Relaxed structures: In3GaSe4

In In3GaSe4, one In atom in 12 (site 3 of 3) was replaced by Al or Hg. All runs used one cell of 32 atoms, in which the atoms and the lattice relaxed.

In3GaSe4 (Cm), relaxed in r2SCAN+D4:
{"group": "Cm", "cell": {"a": 7.935, "b": 33.658, "c": 3.957, "beta": 119.91}, "sites": [["Ga", "4b", 0.3442, 0.0369, 0.3442], ["In", "4b", 0.163, 0.2919, 0.6631], ["In", "4b", 0.1635, 0.2091, 0.6635], ["In", "4b", 0.3308, 0.4593, 0.3307], ["Se", "4b", 0.1482, 0.4234, 0.6482], ["Se", "4b", 0.1894, 0.0701, 0.6893], ["Se", "4b", 0.3287, 0.1702, 0.3287], ["Se", "4b", 0.3321, 0.3301, 0.3323]]}

In3GaSe4 (Cm), relaxed in HSE06+D3(BJ):
{"group": "Cm", "cell": {"a": 7.846, "b": 32.63, "c": 3.913, "beta": 119.91}, "sites": [["Ga", "4b", 0.1567, 0.4621, 0.6567], ["In", "4b", 0.1685, 0.0417, 0.6685], ["In", "4b", 0.3362, 0.2916, 0.3359], ["In", "4b", 0.3371, 0.207, 0.3374], ["Se", "4b", 0.1669, 0.1677, 0.6672], ["Se", "4b", 0.1721, 0.3319, 0.6718], ["Se", "4b", 0.3111, 0.4275, 0.3111], ["Se", "4b", 0.3514, 0.0787, 0.3514]]}

Al substituting for In (site 3 of 3) in In3GaSe4 (Cm), 1 in 12, relaxed in r2SCAN+D3(BJ):
32
Lattice="-7.8699 -0.0011 -0.0001 3.9349 -0.005 -6.828 1.9652 -16.7066 3.4011" pbc="T T T"
Al -1.968 -1.522 -5.671
In 1.965 -1.327 -5.698
In -0.003 -9.729 -4.543
In 3.931 -9.735 -4.545
In 3.932 -6.952 -4.544
In 0.003 -6.947 -4.546
Se -3.863 -2.503 -4.477
Se -0.075 -2.505 -4.476
In 3.935 -15.303 -2.257
Se -3.936 -11.06 -2.277
Se -0.005 -11.056 -2.279
Se -3.938 -5.654 -2.265
Se 0.003 -5.653 -2.264
Ga -3.901 -1.208 -2.321
Ga -0.035 -1.208 -2.321
In 0.002 -15.581 -2.249
Se -1.968 -2.393 -1.286
Se -5.902 -2.304 -1.189
In -1.97 -9.753 -1.128
In 1.964 -9.759 -1.13
In -1.968 -6.969 -1.135
In 1.967 -6.978 -1.137
Se -1.915 -14.175 -1.042
Se 1.915 -14.172 -1.041
Ga -1.973 -15.44 1.067
Ga 1.972 -15.439 1.067
Se -5.904 -5.651 1.128
Se -1.966 -5.637 1.13
Se -5.903 -11.044 1.156
Se -1.973 -11.045 1.155
Se -0.001 -14.316 2.118
Se -3.936 -14.383 2.17

Al substituting for In (site 3 of 3) in In3GaSe4 (Cm), 1 in 12, relaxed in rVV10 (doubtful: it relaxed to a cell whose proportions differ from the given one's by over 8%):
32
Lattice="-8.0484 -0.0004 0 4.0243 -0.0055 -6.9799 2.0112 -16.646 3.4763" pbc="T T T"
Al -2.012 -1.56 -5.805
In 2.012 -1.348 -5.833
In -0.001 -9.721 -4.645
In 4.021 -9.728 -4.647
In 0.003 -6.891 -4.646
In 4.021 -6.897 -4.646
Se -3.942 -2.538 -4.583
Se -0.082 -2.539 -4.583
Ga -3.988 -1.226 -2.36
Ga -0.035 -1.226 -2.36
In 0 -15.52 -2.311
In 4.024 -15.21 -2.313
Se -4.023 -11.077 -2.329
Se -0.005 -11.078 -2.333
Se -4.028 -5.577 -2.314
Se 0.004 -5.575 -2.313
Se -2.012 -2.45 -1.314
In 2.008 -9.758 -1.156
In -2.012 -9.749 -1.154
In -2.012 -6.915 -1.161
In 2.012 -6.928 -1.165
Se -6.036 -2.364 -1.205
Se -1.953 -14.076 -1.07
Se 1.952 -14.075 -1.07
Ga -2.022 -15.347 1.098
Ga 2.021 -15.347 1.098
Se -6.035 -11.061 1.185
Se -2.017 -11.062 1.182
Se -6.038 -5.576 1.15
Se -2.011 -5.56 1.155
Se -4.025 -14.259 2.223
Se 0 -14.194 2.165

Al substituting for In (site 3 of 3) in In3GaSe4 (Cm), 1 in 12, relaxed in HSE06+D3(BJ):
32
Lattice="-7.7882 0 0 3.8941 -0.0041 -6.7577 1.9471 -16.2889 3.3692" pbc="T T T"
Al -1.947 -1.503 -5.613
In 1.947 -1.32 -5.64
In 0.001 -9.5 -4.498
In 3.893 -9.509 -4.499
In 0.002 -6.743 -4.496
In 3.892 -6.75 -4.496
Se -3.824 -2.496 -4.429
Se -0.07 -2.497 -4.43
Se -3.892 -10.839 -2.258
Se -0.003 -10.838 -2.262
Ga -3.862 -1.206 -2.293
Ga -0.032 -1.206 -2.293
In 0 -15.161 -2.226
In 3.894 -14.894 -2.235
Se -3.898 -5.457 -2.237
Se 0.004 -5.455 -2.234
Se -1.947 -2.397 -1.269
Se -5.841 -2.309 -1.177
In -1.945 -9.536 -1.117
In 1.945 -9.545 -1.118
In -1.947 -6.776 -1.122
In 1.947 -6.788 -1.125
Se -1.894 -13.762 -1.03
Se 1.894 -13.762 -1.03
Ga -1.95 -15.027 1.065
Ga 1.951 -15.027 1.065
Se -5.838 -10.823 1.148
Se -1.95 -10.822 1.145
Se -5.843 -5.451 1.113
Se -1.946 -5.439 1.118
Se 0 -13.891 2.102
Se -3.894 -13.958 2.157

Hg substituting for In (site 3 of 3) in In3GaSe4 (Cm), 1 in 12, relaxed in r2SCAN+D3(BJ):
32
Lattice="-7.9354 -0.0007 0.0006 3.9683 0.0057 -6.9126 1.9822 -16.4749 3.4685" pbc="T T T"
In 1.987 -1.434 -5.702
Hg -1.981 -1.25 -5.744
In -0.002 -9.599 -4.586
In 3.964 -9.601 -4.583
In -0.005 -6.814 -4.578
In 3.968 -6.815 -4.579
Se -3.948 -2.541 -4.467
Se -0.014 -2.541 -4.468
Ga -4.002 -1.287 -2.384
Ga 0.039 -1.287 -2.384
In 3.968 -15.164 -2.274
In 0.001 -15.071 -2.298
Se -3.97 -10.907 -2.293
Se -0.003 -10.903 -2.295
Se -0.001 -5.551 -2.27
Se -3.973 -5.55 -2.272
Se -5.949 -2.324 -1.296
Se -1.981 -2.311 -1.296
In -1.988 -9.627 -1.126
In 1.982 -9.628 -1.125
In -1.988 -6.84 -1.127
In 1.982 -6.844 -1.125
Se -1.996 -13.941 -1.006
Se 1.998 -13.941 -1.007
Ga -1.986 -15.274 1.094
Ga 1.987 -15.273 1.093
Se -5.955 -10.9 1.182
Se -1.987 -10.899 1.179
Se -1.986 -5.551 1.168
Se -5.955 -5.549 1.166
Se -3.967 -14.128 2.14
Se 0.001 -14.172 2.168

Hg substituting for In (site 3 of 3) in In3GaSe4 (Cm), 1 in 12, relaxed in rVV10 (doubtful: it relaxed to a cell whose proportions differ from the given one's by over 8%):
32
Lattice="-8.1141 -0.0005 0.0007 4.0576 0.0066 -7.0658 2.0271 -16.4646 3.5477" pbc="T T T"
Se -2.034 -5.487 -5.871
Se 2.026 -5.491 -5.87
Hg -2.026 -1.278 -5.887
In 2.031 -1.456 -5.839
In 0 -9.618 -4.684
In 4.057 -9.625 -4.68
In -0.007 -6.782 -4.678
In 4.057 -6.786 -4.677
Se -4.041 -2.584 -4.57
Se -0.011 -2.584 -4.572
In 0 -15.03 -2.353
Ga -4.094 -1.311 -2.433
Ga 0.042 -1.312 -2.434
In 4.058 -15.12 -2.331
Se -4.059 -10.956 -2.339
Se -0.003 -10.944 -2.342
Se -4.063 -5.496 -2.318
Se -0.001 -5.499 -2.315
Se -6.083 -2.392 -1.332
Se -2.026 -2.371 -1.328
In -2.033 -9.651 -1.145
In 2.028 -9.654 -1.144
In -2.034 -6.813 -1.149
In 2.026 -6.817 -1.145
Se -2.044 -13.879 -1.029
Se 2.045 -13.878 -1.03
Ga -2.032 -15.233 1.127
Ga 2.034 -15.232 1.126
Se -6.085 -10.95 1.214
Se -2.031 -10.948 1.212
Se 0.001 -14.095 2.217
Se -4.056 -14.047 2.189

Hg substituting for In (site 3 of 3) in In3GaSe4 (Cm), 1 in 12, relaxed in r2SCAN+D4:
32
Lattice="-7.9468 0.0011 0.0003 3.9737 0.0047 -6.9216 1.9889 -16.5558 3.4728" pbc="T T T"
Hg -1.985 -1.255 -5.751
In 1.989 -1.436 -5.709
In 0.003 -9.639 -4.594
In 3.975 -9.647 -4.589
In -0.004 -6.851 -4.584
In 3.974 -6.857 -4.585
Se -3.956 -2.541 -4.472
Se -0.014 -2.543 -4.472
Ga -4.007 -1.287 -2.386
Ga 0.037 -1.288 -2.387
In 0.005 -15.151 -2.302
In 3.978 -15.243 -2.277
Se -3.973 -10.948 -2.296
Se 0 -10.943 -2.3
Se -3.977 -5.589 -2.276
Se 0 -5.589 -2.273
Se -5.958 -2.32 -1.298
Se -1.985 -2.311 -1.297
In -1.987 -9.667 -1.129
In 1.987 -9.67 -1.128
In -1.99 -6.878 -1.128
In 1.986 -6.882 -1.127
Se -1.995 -14.021 -1.009
Se 2.004 -14.021 -1.009
Ga -1.984 -15.352 1.095
Ga 1.992 -15.353 1.095
Se -5.958 -10.94 1.181
Se -1.986 -10.941 1.179
Se -5.963 -5.587 1.167
Se -1.988 -5.589 1.169
Se -3.969 -14.209 2.143
Se 0.004 -14.251 2.172

Hg substituting for In (site 3 of 3) in In3GaSe4 (Cm), 1 in 12, relaxed in HSE06+D3(BJ):
32
Lattice="-7.858 0.0008 -0.0019 3.9274 0.0036 -6.8402 1.967 -16.0824 3.4304" pbc="T T T"
Se -1.965 -5.359 -5.696
Se 1.965 -5.362 -5.691
Hg -1.971 -1.27 -5.695
In 1.963 -1.419 -5.645
In 0.002 -9.386 -4.545
In 3.929 -9.392 -4.539
In -0.004 -6.626 -4.534
In 3.932 -6.63 -4.533
Se -3.918 -2.531 -4.422
Se -0.021 -2.528 -4.425
Ga -3.959 -1.275 -2.353
Ga 0.033 -1.278 -2.353
In 3.929 -14.775 -2.25
In -0.004 -14.692 -2.276
Se -3.928 -10.703 -2.277
Se 0 -10.698 -2.281
Se -3.929 -5.369 -2.248
Se 0.004 -5.368 -2.247
Se -5.893 -2.329 -1.284
Se -1.963 -2.315 -1.277
In -1.964 -9.424 -1.119
In 1.965 -9.427 -1.119
In -1.964 -6.661 -1.119
In 1.966 -6.667 -1.117
Se -1.979 -13.554 -0.997
Se 1.974 -13.558 -1
Ga -1.961 -14.882 1.088
Ga 1.969 -14.882 1.087
Se -5.891 -10.691 1.166
Se -1.961 -10.691 1.166
Se -3.926 -13.731 2.119
Se 0.004 -13.768 2.151
